Computed properties of NaIn2Br3 (C2/m)

This crystal was derived from NaIn2I3 (Immm) by replacing I by Br, then rearranging the Na and In atoms into a pattern of space group C2.

How was it computed?
HSE06: hybrid DFT (our DFT code), gave the structure
r2SCAN: meta-GGA DFT (our DFT code), relaxed for itself
SevenNet-l3i5: machine-learned potential, relaxed for itself

Computing times, on virtual CPUs of a shared AMD EPYC server
Method | k-points | One run
HSE06 (our DFT code) | 4×3×4 | 52 s on 4 CPUs
HSE06 (VASP) | 2×2×2 | not given
r2SCAN (our DFT code) | 4×3×4 | 59 s on 1 CPU
SCAN (VASP) | 4×3×4 | not given
CAM-B3LYP (our DFT code) | 2×2×2 | 69 s on 1 CPU
SevenNet-l3i5 | n/a | under 1 s on 1 CPU
One run is the wall time to compute the 12-atom cell from scratch, at fixed geometry with those k-points, plus any analysis of its bands, orbitals and charges, which differs between methods. Semilocal runs correct the energies, forces and stresses of HSE06 (VASP) for a coarse k-mesh, and a single run's time leaves them out.

The formation energy's elemental references include the Br2 molecule.

What does the calculation predict?
Property | Method and value
Band gap (eV) | HSE06 gives 2.62, r2SCAN gives 2.14
Formation energy (eV/atom) | HSE06 gives −1.061, r2SCAN gives −1.156, SevenNet-l3i5 gives −1.044
Volume per atom (Å³) | HSE06 gives 33.91, r2SCAN gives 32.84, SevenNet-l3i5 gives 34.95
Bulk modulus (GPa) | SevenNet-l3i5 gives 13

In HSE06 the gap is indirect; the conduction edge is mainly In p. CAM-B3LYP typically makes a semiconductor's gap 2.5 eV too wide. The hybrid CAM-B3LYP in our DFT code disagrees on the band gap, giving 5.21 eV. The hybrid CAM-B3LYP in the program VASP has no result, as it failed a test of convergence.

What is known of its stability?
At 0 K, PBEsol in our DFT code finds a vibration that is very soft or unstable.

Where are the atoms?
The crystal is monoclinic (C2/m). Its primitive cell in extended XYZ format, in Å:
12
Lattice="4.5992 6.4496 0 4.6668 -6.4957 0 -2.2996 -3.2248 -6.785" pbc="T T T"
Na 2.3 3.225 -6.784
Na 2.3 3.225 -2.262
In 2.333 -3.248 -6.724
In 2.333 -3.248 -2.322
In 0 0 -4.523
In 4.633 -0.023 -4.523
Br 4.7 -3.4 -0.176
Br 4.566 3.354 -0.176
Br 4.975 -3.245 -4.523
Br -0.308 -3.251 -4.523
Br 7 -0.175 -2.086
Br 2.266 0.129 -2.086